Relaxed structures: VCu2

In VCu2, every V atom was replaced by Mn, Nb or Ta. Each began in the structure of VCu2, and the atoms and the lattice relaxed within its symmetry.

NbCu2 (Immm), relaxed in HSE06:
{"group": "Immm", "cell": {"a": 2.623, "b": 4.023, "c": 7.912}, "sites": [["Cu", "4i", 0, 0, 0.3307], ["Nb", "2a", 0, 0, 0]]}

TaCu2 (Immm), relaxed in HSE06:
{"group": "Immm", "cell": {"a": 2.656, "b": 4.008, "c": 7.857}, "sites": [["Cu", "4i", 0, 0, 0.331], ["Ta", "2a", 0, 0, 0]]}

TaCu2 (Immm), held on the lattice of VCu2, relaxed in PBEsol:
{"group": "Immm", "cell": {"a": 2.444, "b": 3.847, "c": 7.536}, "sites": [["Cu", "4i", 0, 0, 0.3304], ["Ta", "2a", 0, 0, 0]]}

TaCu2 (Immm), held on the lattice of VCu2, relaxed in r2SCAN:
{"group": "Immm", "cell": {"a": 2.458, "b": 3.87, "c": 7.552}, "sites": [["Cu", "4i", 0, 0, 0.3303], ["Ta", "2a", 0, 0, 0]]}

TaCu2 (Immm), held on the lattice of VCu2, relaxed in HSE06:
{"group": "Immm", "cell": {"a": 2.429, "b": 3.946, "c": 7.58}, "sites": [["Cu", "4i", 0, 0, 0.3311], ["Ta", "2a", 0, 0, 0]]}
